Computed properties of Ga4Sc3AlP8 (Fmm2)

This crystal was derived from GaAlN2 (P-4m2; itself made from AlN by substitution) by replacing N by P, then replacing 75% of the Al by Sc in an ordered pattern.

Structure relaxed by PBEsol in the program VASP. Also run on that structure: SCAN (GPAW). Relaxed separately: the machine-learned potential PET-MAD-S 1.6.

Computing times, on virtual CPUs of a shared server
Method | k-points | One run
PBEsol (VASP) | 4×4×4 | not given
SCAN (GPAW) | 4×4×4 | 32 min on 4 CPUs
PET-MAD-S 1.6 | n/a | under 1 s on 1 CPU
One run is the wall time to compute the 16-atom cell from scratch, at fixed geometry with those k-points, plus any analysis of its bands, orbitals and charges, which differs between methods.

The formation energy's elemental references include orthorhombic P.

Orthorhombic, Fmm2 (No. 42), with a = 7.853 Å, b = 7.854 Å, c = 22.908 Å
P 8d (0.247, 0, 0.1152), 8c (0, 0.268, 0.2543), 8d (0.256, 0, 0.3820), 8c (0, 0.247, 0.4985)
Sc 8b (1/4, 1/4, 0.1852), 4a (0, 0, 0.3144)
Al 4a (0, 0, 0.8211)
Ga 4a (0, 0, 0.5580), 4a (0, 0, 0.0556), 8b (1/4, 1/4, 0.4402)

Property | Method and value
Band gap (eV) | PBEsol gives 1.03, SCAN gives 1.42
Formation energy (eV/atom) | PBEsol gives −0.560, PET-MAD-S 1.6 gives −0.742
Volume per atom (Å³) | PBEsol gives 22.08, PET-MAD-S 1.6 gives 22.45
Bulk modulus (GPa) | PET-MAD-S 1.6 gives 75
Harmonic-mean electron mass (m_e) | PBEsol gives 0.726, SCAN gives 0.673
Harmonic-mean hole mass (m_e) | PBEsol gives 0.82

In PBEsol the gap is direct in this ordered cell; the valence edge is mainly P p and Sc d; the conduction edge is mainly Sc d.

At 0 K, PET-MAD-S 1.6 finds a vibration that is very soft or unstable. Its PBEsol energy of mixing from GaAlP2 and GaScP2 in the P-4m2 structure is +17 meV/atom.